Relaxed structures: MgLa2WO6

Biaxial strain was applied to MgLa2WO6 in the (11-20) plane. Positive strain is tensile. The atoms and the rest of the lattice relaxed, so that the only stress is the imposed one.

MgLa2WO6 (R-3), relaxed in r2SCAN (VASP):
{"group": "R-3", "cell": {"a": 5.789, "c": 12.874}, "sites": [["La", "6c", 0, 0, 0.2422], ["Mg", "3b", 0, 0, 0.5], ["O", "18f", 0.0009, 0.4216, 0.2539], ["W", "3a", 0, 0, 0]]}

MgLa2WO6 (R-3), +1.2% biaxial strain in the (11-20) plane, relaxed in r2SCAN (VASP):
{"group": "P-1", "cell": {"a": 5.464, "b": 5.476, "c": 5.504, "alpha": 64.06, "beta": 64.19, "gamma": 63.16}, "sites": [["La", "2i", 0.2421, 0.2401, 0.2433], ["Mg", "1h", 0.5, 0.5, 0.5], ["O", "2i", 0.169, 0.3229, 0.7483], ["O", "2i", 0.2533, 0.8342, 0.673], ["O", "2i", 0.3254, 0.7428, 0.1669], ["W", "1a", 0, 0, 0]]}

MgLa2WO6 (R-3), +1.2% biaxial strain in the (11-20) plane, relaxed in PBE (VASP):
{"group": "P-1", "cell": {"a": 5.518, "b": 5.523, "c": 5.556, "alpha": 63.75, "beta": 63.81, "gamma": 62.79}, "sites": [["La", "2i", 0.242, 0.2396, 0.242], ["Mg", "1h", 0.5, 0.5, 0.5], ["O", "2i", 0.1666, 0.3241, 0.7524], ["O", "2i", 0.2504, 0.8365, 0.6724], ["O", "2i", 0.3263, 0.7464, 0.1657], ["W", "1a", 0, 0, 0]]}

MgLa2WO6 (R-3), +2.4% biaxial strain in the (11-20) plane, relaxed in r2SCAN (VASP):
{"group": "P-1", "cell": {"a": 5.484, "b": 5.518, "c": 5.57, "alpha": 63.75, "beta": 64.16, "gamma": 61.99}, "sites": [["La", "2i", 0.2416, 0.2386, 0.244], ["Mg", "1h", 0.5, 0.5, 0.5], ["O", "2i", 0.1718, 0.32, 0.7522], ["O", "2i", 0.2518, 0.8373, 0.67], ["O", "2i", 0.3244, 0.7392, 0.1664], ["W", "1a", 0, 0, 0]]}

MgLa2WO6 (R-3), +2.4% biaxial strain in the (11-20) plane, relaxed in PBE (VASP):
{"group": "P-1", "cell": {"a": 5.546, "b": 5.555, "c": 5.621, "alpha": 63.51, "beta": 63.68, "gamma": 61.58}, "sites": [["La", "2i", 0.2434, 0.2379, 0.2426], ["Mg", "1h", 0.5, 0.5, 0.5], ["O", "2i", 0.1681, 0.3218, 0.7568], ["O", "2i", 0.2499, 0.8389, 0.671], ["O", "2i", 0.3259, 0.7446, 0.1664], ["W", "1a", 0, 0, 0]]}

MgLa2WO6 (R-3), +3.6% biaxial strain in the (11-20) plane, relaxed in r2SCAN (VASP):
{"group": "P-1", "cell": {"a": 5.47, "b": 5.534, "c": 5.636, "alpha": 92.09, "beta": 115.36, "gamma": 119.3}, "sites": [["La", "2i", 0.4792, 0.2433, 0.7337], ["Mg", "1g", 0, 0.5, 0.5], ["O", "2i", 0.0679, 0.8327, 0.3331], ["O", "2i", 0.0778, 0.7492, 0.8451], ["O", "2i", 0.4983, 0.3095, 0.2903], ["W", "1a", 0, 0, 0]]}

MgLa2WO6 (R-3), +3.6% biaxial strain in the (11-20) plane, relaxed in PBE (VASP):
{"group": "P-1", "cell": {"a": 5.576, "b": 5.583, "c": 5.687, "alpha": 63.24, "beta": 63.58, "gamma": 60.31}, "sites": [["La", "2i", 0.2469, 0.2368, 0.243], ["Mg", "1h", 0.5, 0.5, 0.5], ["O", "2i", 0.1698, 0.3197, 0.7619], ["O", "2i", 0.2513, 0.8419, 0.6691], ["O", "2i", 0.3252, 0.7432, 0.1678], ["W", "1a", 0, 0, 0]]}

MgLa2WO6 (R-3), +3.6% biaxial strain in the (11-20) plane, other dimensions held, relaxed in r2SCAN (VASP):
{"group": "P-1", "cell": {"a": 5.58, "b": 5.58, "c": 5.635, "alpha": 64.03, "beta": 64.03, "gamma": 62.49}, "sites": [["La", "2i", 0.2396, 0.2355, 0.2403], ["Mg", "1h", 0.5, 0.5, 0.5], ["O", "2i", 0.1621, 0.3241, 0.7572], ["O", "2i", 0.25, 0.8394, 0.6722], ["O", "2i", 0.3257, 0.75, 0.1624], ["W", "1a", 0, 0, 0]]}

MgLa2WO6 (R-3), +3.6% biaxial strain in the (11-20) plane, other dimensions held, relaxed in PBE (VASP):
{"group": "P-1", "cell": {"a": 5.633, "b": 5.633, "c": 5.687, "alpha": 63.68, "beta": 63.68, "gamma": 62.15}, "sites": [["La", "2i", 0.238, 0.2328, 0.2369], ["Mg", "1h", 0.5, 0.5, 0.5], ["O", "2i", 0.1583, 0.3255, 0.7634], ["O", "2i", 0.2454, 0.8415, 0.6724], ["O", "2i", 0.3275, 0.7564, 0.1608], ["W", "1a", 0, 0, 0]]}
